NbRuAgAl (F-43m)

NbRuAgAl was modelled from TaRuAgAl (F-43m; itself made from TaRu2Al by substitution) by replacing Ta by Nb.

The geometry is from PBE (GPAW, 550 eV cutoff) under symmetry constraints. Values from the machine-learned potential PET-OMAD-S follow a separate relaxation.

Computing times, on virtual CPUs of a shared server
Method | k-points | One run
PBE (GPAW) | 11×11×11 | 56 s on 2 CPUs
r2SCAN+rVV10 (VASP) | 11×11×11 | not given
PET-OMAD-S | n/a | under 1 s on 1 CPU
One run is the wall time to compute the 4-atom cell from scratch, at fixed geometry with those k-points, plus any analysis of its bands, orbitals and charges, which differs between methods.

A machine-learned potential finds that this structure, once disturbed, distorts and gains at least 37 meV per atom. The density of states is a broadened average over interpolated bands, and can be 20% or more from the value at the Fermi level itself. The Fermi velocity is from interpolated bands, which at times puts it 10 to 20% too low.

Formation energy (eV/atom): PBE gives −0.098, PET-OMAD-S gives −0.114
Volume per atom (Å³): PBE gives 16.01, PET-OMAD-S gives 15.47
Bulk modulus (GPa): PET-OMAD-S gives 176
Density of states at E_F (states/eV per atom): PBE gives 1.03
Mean Fermi velocity (10⁵ m/s): PBE gives 2.4

It has no band gap in PBE, and the states at the Fermi level are mainly Nb d and Ru d.

At 0 K, PET-OMAD-S finds it unstable, with imaginary vibration in a supercell of 32 atoms (down to 39i cm⁻¹).

Cubic, F-43m (No. 216), with a = 6.351 Å
Al 4b (0, 0, 1/2)
Ru 4c (1/4, 1/4, 1/4)
Ag 4d (1/4, 1/4, 3/4)
Nb 4a (0, 0, 0)